Crystal record: ReSTe (R3m)

This crystal was derived from MoSSe (R3m; itself made from MoS2 by substitution) by replacing Se by Te, then replacing Mo by Re.

Structure relaxed by PBE+D3(BJ) in our DFT code.

Computing times, on virtual CPUs of a shared Intel Xeon (Granite Rapids) server
Method | k-points | One run
PBE+D3(BJ) (our DFT code) | 14×14×14 | 2.7 min on 1 CPU
r2SCAN+rVV10 (VASP) | 14×14×14 | not given
One run is the wall time to compute the 3-atom cell from scratch, at fixed geometry with those k-points, plus any analysis of its bands, orbitals and charges, which differs between methods.

A machine-learned potential finds that this structure, once disturbed, distorts and gains at least 57 meV per atom. The density of states is a broadened average over interpolated bands, and can be 20% or more from the value at the Fermi level itself. The formation energy's elemental references include the S8 molecule. The Fermi velocity is from interpolated bands, which at times puts it 10 to 20% too low.

Method | Formation energy (eV/atom) | Volume per atom (Å³) | Density of states at E_F (states/eV per atom) | Mean Fermi velocity (10⁵ m/s)
PBE+D3(BJ) | −0.097 | 20.07 | 0.92 | 2.9

It has no band gap in PBE+D3(BJ), and the states at the Fermi level are mainly Re d.

data_ReSTe
_symmetry_space_group_name_H-M 'R3m'
_symmetry_Int_Tables_number 160
_cell_length_a 3.23
_cell_length_b 3.23
_cell_length_c 19.99
_cell_angle_alpha 90
_cell_angle_beta 90
_cell_angle_gamma 120
loop_
_atom_site_label
_atom_site_fract_x
_atom_site_fract_y
_atom_site_fract_z
S1 0 0 0.4156
Te1 0 0 0.24
Re1 0 0 0.0104